Relaxed structures: Fe6Al2B

One point defect at a time was put into Fe6Al2B: Fe-on-Al antisite; N interstitial. The perfect cell has 27 atoms. Its lattice was held, and the atoms relaxed.

A neutral Fe-on-Al antisite in Fe6Al2B (P-62m), 27-atom cell, spin-polarized, relaxed in PBEsol:
{"group": "P-6", "cell": {"a": 6.36, "c": 8.418}, "sites": [["Al", "1c", "1/3", "2/3", 0], ["Al", "2h", "1/3", "2/3", 0.3339], ["Al", "2i", "2/3", "1/3", 0.3271], ["B", "1b", 0, 0, 0.5], ["B", "2g", 0, 0, 0.168], ["Fe", "1e", "2/3", "1/3", 0], ["Fe", "3j", 0.2391, 0.237, 0], ["Fe", "3k", 0.3725, 0.0045, 0.5], ["Fe", "6l", 0.2387, 0.2386, 0.3336], ["Fe", "6l", 0.3669, 0.002, 0.1646]]}

A neutral Fe-on-Al antisite in Fe6Al2B (P-62m), 27-atom cell, spin-polarized, relaxed in r2SCAN:
{"group": "P-6", "cell": {"a": 6.443, "c": 8.647}, "sites": [["Al", "1c", "1/3", "2/3", 0], ["Al", "2h", "1/3", "2/3", 0.3345], ["Al", "2i", "2/3", "1/3", 0.3281], ["B", "1b", 0, 0, 0.5], ["B", "2g", 0, 0, 0.1683], ["Fe", "1e", "2/3", "1/3", 0], ["Fe", "3j", 0.2399, 0.2376, 0], ["Fe", "3k", 0.3644, 0.0056, 0.5], ["Fe", "6l", 0.0001, 0.3617, 0.167], ["Fe", "6l", 0.0012, 0.7611, 0.3341]]}

A neutral N interstitial in Fe6Al2B (P-62m), 27-atom cell, spin-polarized, relaxed in PBEsol:
28
Lattice="6.3604 0 0 -3.1802 5.5083 0 0 0 8.4184" pbc="T T T"
Fe 4.848 0.016 0.011
Fe -2.426 4.215 0.042
B 0.002 0.125 1.403
Fe -1.067 2.086 1.403
N 3.632 2.961 1.403
Fe 1.848 3.509 1.403
Fe -0.789 5.46 1.403
Fe 4.848 0.016 2.795
Fe 0.788 1.323 2.825
Fe -2.426 4.215 2.764
Al 3.174 1.787 2.862
Al -0.002 3.693 2.898
Fe -1.155 2.011 4.229
Fe 2.03 3.484 4.222
B -3.172 5.504 4.205
Fe -0.858 5.505 4.238
Fe 0.764 1.318 5.612
Al 3.191 1.836 5.612
Al 0.012 3.671 5.612
Fe -2.417 4.19 5.612
Fe 1.672 5.504 5.612
Fe -1.155 2.011 6.995
Fe 2.03 3.484 7.002
B -3.172 5.504 7.02
Fe -0.858 5.505 6.986
Al -0.002 3.693 8.326
Fe 0.788 1.323 8.4
Al 3.174 1.787 8.363

A neutral N interstitial in Fe6Al2B (P-62m), 27-atom cell, spin-polarized, relaxed in r2SCAN:
28
Lattice="6.4433 0 0 -3.2217 5.5801 0 0 0 8.6474" pbc="T T T"
Fe -2.462 4.288 0.046
Fe 1.696 5.579 0.025
B 0.03 0.162 1.441
Fe -1.059 2.07 1.441
N 3.667 2.972 1.441
Fe 1.825 3.518 1.441
Fe -0.848 5.545 1.441
Fe -2.462 4.288 2.837
Fe 0.812 1.36 2.919
Al 3.241 1.833 2.92
Fe 1.696 5.579 2.858
Al -0.026 3.739 2.989
Fe 2.334 0.012 4.348
Fe 5.292 1.983 4.347
Fe 2.076 3.567 4.333
B -3.217 5.579 4.316
Fe 0.778 1.317 5.765
Al 3.231 1.869 5.765
Al 0.005 3.706 5.765
Fe -2.439 4.25 5.765
Fe 1.68 5.566 5.765
Fe 2.334 0.012 7.182
Fe 5.292 1.983 7.182
Fe 2.076 3.567 7.197
B -3.217 5.579 7.214
Al -0.026 3.739 8.541
Fe 0.812 1.36 8.611
Al 3.241 1.833 8.61
